Relaxed structures: Fe2SSe

Hydrostatic pressure was applied to Fe2SSe. The atoms and the lattice relaxed at each pressure.

Fe2SSe (P-6m2), at 2 GPa, relaxed in PBEsol (Quantum ESPRESSO):
{"group": "P-6m2", "cell": {"a": 3.351, "c": 5.158}, "sites": [["Fe", "2h", "1/3", "2/3", 0.2707], ["S", "1b", 0, 0, 0.5], ["Se", "1e", "2/3", "1/3", 0]]}

Fe2SSe (P-6m2), at 4 GPa, relaxed in PBEsol (Quantum ESPRESSO):
{"group": "P-6m2", "cell": {"a": 3.339, "c": 5.142}, "sites": [["Fe", "2h", "1/3", "2/3", 0.2704], ["S", "1b", 0, 0, 0.5], ["Se", "1e", "2/3", "1/3", 0]]}

Fe2SSe (P-6m2), at 6 GPa, relaxed in PBEsol (Quantum ESPRESSO):
{"group": "P-6m2", "cell": {"a": 3.328, "c": 5.126}, "sites": [["Fe", "2h", "1/3", "2/3", 0.2702], ["S", "1b", 0, 0, 0.5], ["Se", "1e", "2/3", "1/3", 0]]}
